Tetragonal La2Si2O7 from first principles

This crystal was built from Lu2Si2O7 (P43212) by replacing Lu by La.

Structure relaxed by r2SCAN in our DFT code. Also run on that structure: the hybrid HSE06 (VASP). Relaxed separately: PBEsol (our DFT code).

Computing times, on virtual CPUs of a shared AMD EPYC server
Method | k-points | One run
r2SCAN (our DFT code) | 3×3×2 | 89 s on 2 CPUs
PBEsol (our DFT code) | 3×3×2 | 1.8 min on 1 CPU
r2SCAN+D3(BJ)-ATM (our DFT code) | 3×3×2 | 65 s on 2 CPUs
HSE06 (VASP) | 2×2×1 | not given
DD-RSH-CAM (our DFT code) | 2×2×1 | 81 s on 2 CPUs
One run is the wall time to compute the 44-atom cell from scratch, at fixed geometry with those k-points, plus any analysis of its bands, orbitals and charges, which differs between methods. One run of DD-RSH-CAM (our DFT code) leaves out the run for its permittivity.

data_La2Si2O7
_symmetry_space_group_name_H-M 'P43212'
_symmetry_Int_Tables_number 96
_cell_length_a 6.97
_cell_length_b 6.97
_cell_length_c 12.601
_cell_angle_alpha 90
_cell_angle_beta 90
_cell_angle_gamma 90
loop_
_atom_site_label
_atom_site_fract_x
_atom_site_fract_y
_atom_site_fract_z
O1 0.3373 0.0448 0.0828
O2 0.4914 0.4336 0.1165
O3 0.2199 0.3617 0.3037
O4 0.685 0.685 0
Si1 0.4081 0.3381 0.3787
La1 0.1628 0.388 0.1188

La has 7 O at 2.31 to 2.72 Å; Si has 4 O at 1.62 to 1.67 Å.

At 0 K, r2SCAN finds no imaginary vibration at the zone centre.

Property | r2SCAN | HSE06 | PBEsol
Band gap (eV) | 5.02 | 6.24 | 4.50
Formation energy (eV/atom) | −3.424 | n/a | −3.223
Volume per atom (Å³) | 13.91 | n/a | 13.74
Mean static permittivity | 11.7 | n/a | 12.2
Bulk modulus (GPa) | n/a | n/a | 123
Harmonic-mean electron mass (m_e) | 2.989 | n/a | 1.998

In r2SCAN the gap is nearly direct; the valence edge is mainly O p; the conduction edge is mainly La d and La f. In VASP, PBEsol gives a harmonic-mean electron mass of 1.706 m_e (while in our DFT code it gives 1.998 m_e). The hybrid DD-RSH-CAM in our DFT code disagrees on the band gap, giving 8.08 eV.

A sample of this composition has been made, with a cell that fits P-1 (Müller-Bunz et al., 2000).